Relaxed structures from a DFT study of Pb on Zn's site in ZnO (P63mc)

They can include metastable forms and reference structures, such as a clean host or a free molecule. Learned potentials proposed many of the starting structures, and made any amorphous part.

A periodic cell (O36PbZn35, charge +1, net moment 1 μB), relaxed in DD-RSH-CAM:
72
Lattice="9.7064 0 0 4.8532 8.406 0 0 0 10.4233" pbc="T T T"
Pb 9.711 1.877 0.02
O 3.225 1.861 1.964
O 6.476 1.861 1.965
O 4.85 4.668 1.951
O 8.094 4.663 1.967
O 11.314 4.664 1.965
O 6.469 7.479 1.966
O 9.704 7.469 1.957
O 12.94 7.479 1.965
O 9.705 1.867 2.19
Zn 4.851 0.925 2.592
Zn 3.237 3.736 2.59
Zn 6.462 3.736 2.591
Zn 4.85 6.529 2.591
Zn 8.091 6.538 2.593
Zn 11.317 6.539 2.592
Zn 1.677 0.896 2.689
Zn 8.025 0.896 2.687
Zn 9.704 3.805 2.689
O 1.631 0.929 4.639
O 4.855 0.932 4.559
O 8.08 0.929 4.638
O 3.241 3.739 4.56
O 6.467 3.739 4.561
O 9.708 3.75 4.64
O 4.854 6.533 4.561
O 8.091 6.539 4.56
O 11.324 6.541 4.56
Zn 3.262 1.884 5.196
Zn 6.449 1.884 5.197
Zn 9.708 1.869 5.206
Zn 4.854 4.671 5.197
Zn 8.065 4.684 5.197
Zn 11.351 4.685 5.197
Zn 6.471 7.444 5.197
Zn 12.945 7.446 5.198
Zn 9.707 7.473 5.188
O 3.254 1.879 7.168
O 6.452 1.88 7.169
O 9.706 1.867 7.222
O 4.851 4.668 7.177
O 8.066 4.678 7.168
O 11.343 4.679 7.169
O 6.468 7.446 7.168
O 12.944 7.449 7.169
O 9.705 7.47 7.167
Zn 1.653 0.91 7.689
Zn 8.052 0.912 7.694
Zn 9.704 3.777 7.69
Zn 4.853 0.925 7.792
Zn 3.24 3.738 7.8
Zn 6.462 3.738 7.8
Zn 4.852 6.528 7.8
Zn 8.093 6.539 7.792
Zn 11.318 6.541 7.792
O 1.755 0.854 9.705
O 7.971 0.866 9.711
O 9.707 3.891 9.707
O 4.859 0.923 9.771
O 3.232 3.733 9.788
O 6.476 3.735 9.788
O 4.855 6.543 9.788
O 8.1 6.543 9.772
O 11.318 6.547 9.772
Zn 3.308 1.881 10.42
Zn 6.411 1.882 10.419
Zn 4.854 4.671 10.402
Zn 8.045 4.721 10.421
Zn 11.371 4.725 10.42
Zn 6.495 7.407 10.421
Zn 12.924 7.413 10.419
Zn 9.709 7.473 10.406

A periodic cell (O36PbZn35), relaxed in DD-RSH-CAM:
72
Lattice="9.7064 0 0 4.8532 8.406 0 0 0 10.4233" pbc="T T T"
Pb 9.71 1.867 0.065
O 3.224 1.859 1.96
O 6.48 1.859 1.96
O 4.853 4.669 1.959
O 8.1 4.664 1.964
O 11.312 4.664 1.961
O 6.472 7.485 1.963
O 9.705 7.47 1.955
O 12.939 7.484 1.96
O 9.707 1.868 2.486
Zn 4.852 0.929 2.576
Zn 3.232 3.733 2.576
Zn 6.472 3.733 2.577
Zn 4.852 6.54 2.576
Zn 8.089 6.537 2.577
Zn 11.321 6.538 2.576
Zn 1.672 0.901 2.714
Zn 8.034 0.902 2.711
Zn 9.706 3.799 2.714
O 4.855 0.93 4.546
O 8.094 6.541 4.548
O 11.322 6.542 4.547
O 3.246 3.742 4.55
O 6.465 3.742 4.551
O 4.855 6.531 4.551
O 1.667 0.909 4.676
O 8.044 0.909 4.674
O 9.709 3.792 4.677
Zn 9.708 1.869 5.127
Zn 3.273 1.889 5.204
Zn 6.438 1.887 5.203
Zn 4.856 4.672 5.196
Zn 8.058 4.692 5.205
Zn 11.36 4.693 5.205
Zn 6.475 7.435 5.204
Zn 12.942 7.435 5.203
Zn 9.708 7.473 5.186
O 3.264 1.889 7.164
O 6.439 1.887 7.164
O 9.704 1.866 7.153
O 4.852 4.669 7.176
O 8.055 4.683 7.166
O 11.356 4.683 7.166
O 6.466 7.434 7.165
O 12.943 7.434 7.164
O 9.704 7.47 7.166
Zn 1.64 0.919 7.684
Zn 8.062 0.918 7.685
Zn 9.705 3.761 7.686
Zn 4.851 0.927 7.804
Zn 3.24 3.738 7.81
Zn 6.464 3.737 7.809
Zn 4.851 6.531 7.809
Zn 8.091 6.538 7.807
Zn 11.318 6.538 7.805
O 1.794 0.837 9.647
O 7.918 0.837 9.648
O 9.71 3.931 9.65
O 4.854 0.923 9.777
O 3.238 3.737 9.795
O 6.473 3.735 9.794
O 4.854 6.541 9.794
O 8.096 6.54 9.78
O 11.316 6.543 9.777
Zn 3.276 1.864 10.399
Zn 6.434 1.862 10.399
Zn 4.857 4.672 10.407
Zn 8.079 4.703 10.402
Zn 11.341 4.706 10.4
Zn 6.496 7.445 10.401
Zn 12.918 7.444 10.398
Zn 9.706 7.471 10.397
